Crystal record: La3CrGeSi (Pnma)

The starting structure is that of Ce3NiGe2 (Pnma), with Ni replaced by Cr, Ce replaced by La, and the Ge on one of its sites replaced by Si.

Method
VASP relaxed the atoms and the lattice in PBE, with PBE PAW potentials (Si, Cr_pv, Ge_d, La), a 520 eV cutoff, Gaussian smearing of 0.1 eV and 2×6×2 k-points along the computed cell's own vectors. The spins are collinear and spin–orbit coupling is left out, so no moment has an orbital part. An atom's moment is the part within a sphere round it, so the atoms' moments needn't add up to the cell's. In a test, such moments on V to Ni lay typically 0.2 to 0.4 μB from measured ordered moments. In a test, a search of spin orders like the one below ended with antiparallel spins for three in four known antiferromagnets, and with parallel ones for seven in eight ferromagnets.

Computing times, on virtual CPUs of a shared server
Method | k-points | Work | Runs | Total CPU time
PBE (VASP) | 2×6×2 | 1 cell of 24 atoms, relaxed | 4 | 15 h
A total includes any relaxation, mostly from another method's geometry, and further runs for band edges, spin states, other properties or references, whose cells and meshes can differ.

The PBE formation energy is against the pure elements, each relaxed by the same method, and has no fitted corrections. In a test on known compounds, such values lay typically 0.05 eV per atom from measured enthalpies, and over 0.18 in one case of ten. It doesn't show whether the crystal is stable against other compounds.

Results
Property | Method and value
Net spin moment of the 24-atom cell | PBE gives 12.13 μB
Formation energy | PBE gives −0.445 eV/atom
Volume | PBE gives 26.85 Å³ per atom

In PBE the state given has parallel spins, and no gap or one of under 0.1 eV. Its spins started with sizes of 3 μB on Cr. The crystal was first relaxed from a start with parallel spins, and two other patterns of signs were then tried at that geometry. The first state is the one given. The nearest other had antiparallel spins that cancel, and lay 22 meV per atom of Cr above it. An order that wasn't tried may lie lower. The relaxation kept the symmetry of the atoms and their starting spins. Any distortions of under 0.02 Å were then averaged out.

Structure
The crystal is orthorhombic (Pnma). Its 24-atom cell in extended XYZ format, in Å:
24
Lattice="12.2328 0 0 0 4.4289 0 0 0 11.8963" pbc="T T T"
Si 9.834 1.107 5.843
Si 3.718 1.107 0.105
Si 2.399 3.322 6.053
Si 8.515 3.322 11.791
Cr 7.737 1.107 4.372
Cr 1.62 1.107 1.576
Cr 4.496 3.322 7.524
Cr 10.612 3.322 10.32
Ge 11.9 1.107 9.702
Ge 5.784 1.107 8.143
Ge 0.332 3.322 2.194
Ge 6.449 3.322 3.754
La 6.772 1.107 1.421
La 0.656 1.107 4.527
La 5.461 3.322 10.475
La 11.577 3.322 7.369
La 8.693 1.107 9.505
La 2.576 1.107 8.34
La 3.54 3.322 2.392
La 9.657 3.322 3.556
La 10.708 1.107 0.744
La 4.592 1.107 5.205
La 1.525 3.322 11.153
La 7.641 3.322 6.692

Spin moments in μB, in the same order of atoms:
PBE: −0.01 −0.01 −0.01 −0.01 3.13 3.13 3.13 3.13 −0.02 −0.02 −0.02 −0.02 −0.07 −0.07 −0.07 −0.07 −0.03 −0.03 −0.03 −0.03 0.01 0.01 0.01 0.01